Monoclinic PbScAuSe3 from first principles

PbScAuSe3 was derived from BaScAuTe3 (P21/m) by replacing Te by Se, then replacing Ba by Pb.

Structure relaxed by r2SCAN in the program VASP. Also run on that structure: the hybrid HSE06 (VASP). Relaxed separately: PBEsol (VASP) and the machine-learned potential PET-OMAD-S.

Computing times, on virtual CPUs of a shared Intel Xeon server
Method | k-points | One run
r2SCAN (VASP) | 4×8×4 | not given
r2SCAN (GPAW) | 4×8×4 | 15 min on 8 CPUs
PBEsol (VASP) | 4×8×4 | not given
rSCAN (VASP) | 4×8×4 | not given
MS1 (VASP) | 4×8×4 | not given
PBE0 (VASP) | 2×4×2 | not given
HSE06 (VASP) | 2×4×2 | not given
PET-OMAD-S | n/a | under 1 s on 1 CPU
One run is the wall time to compute the 12-atom cell from scratch, at fixed geometry with those k-points, plus any analysis of its bands, orbitals and charges, which differs between methods.

Spin-orbit coupling is left out of the properties listed below, though the crystal holds Pb.

Property | Method and value
Band gap (eV) | r2SCAN gives 0.42, HSE06 gives 0.88, PBEsol gives 0.26
Formation energy (eV/atom) | r2SCAN gives −0.985, PBEsol gives −0.847, PET-OMAD-S gives −0.857
Volume per atom (Å³) | r2SCAN gives 24.18, PBEsol gives 23.05, PET-OMAD-S gives 23.39
Bulk modulus (GPa) | PET-OMAD-S gives 42
Harmonic-mean electron mass (m_e) | r2SCAN gives 0.282
Harmonic-mean hole mass (m_e) | r2SCAN gives 0.50

In r2SCAN the gap is nearly direct; the valence edge is mainly Se p and Au d. PBE0 typically makes a semiconductor's gap 0.5 eV too wide. The hybrid PBE0 in the program VASP disagrees on the band gap, giving 1.52 eV.

At 0 K, PET-OMAD-S finds no imaginary vibration in a supercell of 24 atoms.

The crystal is monoclinic, P21/m (No. 11), with a = 7.840 Å, b = 3.995 Å, c = 9.705 Å, β = 107.4°. Its sites are Sc 2e (0.314, 1/4, 0.832); Se 2e (0.923, 1/4, 0.157), 2e (0.430, 1/4, 0.126), 2e (0.315, 1/4, 0.543); Pb 2e (0.250, 3/4, 0.281); Au 2e (0.120, 3/4, 0.590).